Relaxed structures: TiTaNb2W4

In TiTaNb2W4, every Ti atom was replaced by Al, Ni, Mo or Hf. Each began in the structure of TiTaNb2W4, and the atoms and the lattice relaxed within its symmetry.

TiTaNb2W4 (C2/m), relaxed in PBEsol (Quantum ESPRESSO):
{"group": "C2/m", "cell": {"a": 5.513, "b": 9.017, "c": 5.547, "beta": 109.77}, "sites": [["Nb", "2a", 0, 0, 0], ["Nb", "2c", 0, 0, 0.5], ["Ta", "2b", 0, 0.5, 0], ["Ti", "2d", 0, 0.5, 0.5], ["W", "8j", 0.2498, 0.249, 0.7486]]}

AlTaNb2W4 (C2/m), relaxed in PBEsol (Quantum ESPRESSO):
{"group": "C2/m", "cell": {"a": 5.504, "b": 9.034, "c": 5.522, "beta": 109.28}, "sites": [["Al", "2d", 0, 0.5, 0.5], ["Nb", "2a", 0, 0, 0], ["Nb", "2c", 0, 0, 0.5], ["Ta", "2b", 0, 0.5, 0], ["W", "8j", 0.2459, 0.2534, 0.2513]]}

NiTaNb2W4 (C2/m), relaxed in PBEsol (Quantum ESPRESSO):
{"group": "C2/m", "cell": {"a": 5.476, "b": 8.948, "c": 5.463, "beta": 109.87}, "sites": [["Nb", "2a", 0, 0, 0], ["Nb", "2c", 0, 0, 0.5], ["Ni", "2d", 0, 0.5, 0.5], ["Ta", "2b", 0, 0.5, 0], ["W", "8j", 0.2496, 0.2498, 0.7496]]}

MoTaNb2W4 (C2/m), relaxed in PBEsol (Quantum ESPRESSO):
{"group": "C2/m", "cell": {"a": 5.512, "b": 9.034, "c": 5.508, "beta": 109.32}, "sites": [["Mo", "2d", 0, 0.5, 0.5], ["Nb", "2a", 0, 0, 0], ["Nb", "2c", 0, 0, 0.5], ["Ta", "2b", 0, 0.5, 0], ["W", "8j", 0.248, 0.2523, 0.7493]]}

HfTaNb2W4 (C2/m), relaxed in PBEsol (Quantum ESPRESSO):
{"group": "C2/m", "cell": {"a": 5.57, "b": 9.095, "c": 5.621, "beta": 109.89}, "sites": [["Hf", "2d", 0, 0.5, 0.5], ["Nb", "2a", 0, 0, 0], ["Nb", "2c", 0, 0, 0.5], ["Ta", "2b", 0, 0.5, 0], ["W", "8j", 0.2481, 0.2531, 0.2486]]}

NiTaNb2W4 (C2/m), held on the lattice of TiTaNb2W4, relaxed in r2SCAN (VASP):
{"group": "C2/m", "cell": {"a": 5.559, "b": 9.063, "c": 5.612, "beta": 109.84}, "sites": [["Nb", "2a", 0, 0, 0], ["Nb", "2c", 0, 0, 0.5], ["Ni", "2d", 0, 0.5, 0.5], ["Ta", "2b", 0, 0.5, 0], ["W", "8j", 0.2495, 0.2497, 0.7496]]}

NiTaNb2W4 (C2/m), held on the lattice of TiTaNb2W4, relaxed in PBEsol (Quantum ESPRESSO):
{"group": "C2/m", "cell": {"a": 5.513, "b": 9.017, "c": 5.547, "beta": 109.77}, "sites": [["Nb", "2a", 0, 0, 0], ["Nb", "2c", 0, 0, 0.5], ["Ni", "2d", 0, 0.5, 0.5], ["Ta", "2b", 0, 0.5, 0], ["W", "8j", 0.2497, 0.2496, 0.7497]]}
